Computed properties of InB3N3Sb (Pmm2)

InB3N3Sb was built from AlB3N3P (Pmm2; itself made from BN by substitution) by replacing P by Sb, then replacing Al by In.

Method
The geometry is from PBE+D3(BJ) (VASP, 520 eV cutoff) under symmetry constraints.

Computing times, on virtual CPUs of a shared server
Method | k-points | One run
PBE+D3(BJ) (VASP) | 14×6×5 | 5.3 min on 1 CPU
r2SCAN+D3(BJ) (VASP) | 14×6×5 | 8.2 min on 2 CPUs
One run is the wall time to compute the 8-atom cell from scratch, at fixed geometry with those k-points, plus any analysis of its bands, orbitals and charges, which differs between methods.

A machine-learned potential finds that this structure, once disturbed, distorts and gains at least 69 meV per atom. The density of states is a broadened average over interpolated bands, and can be 20% or more from the value at the Fermi level itself.

Properties
Property | PBE+D3(BJ)
Formation energy (eV/atom) | −0.117
Volume per atom (Å³) | 19.50
Density of states at E_F (states/eV per atom) | 0.19

It has no band gap in PBE+D3(BJ).

Structure
The crystal is orthorhombic, Pmm2 (No. 25), with a = 2.641 Å, b = 6.787 Å, c = 8.701 Å. Its sites are B 1a (0, 0, 0.051), 1d (1/2, 1/2, 0.694), 1b (0, 1/2, 0.097); N 1c (1/2, 0, 0.984), 1d (1/2, 1/2, 0.095), 1b (0, 1/2, 0.695); In 1c (1/2, 0, 0.726); Sb 1a (0, 0, 0.323).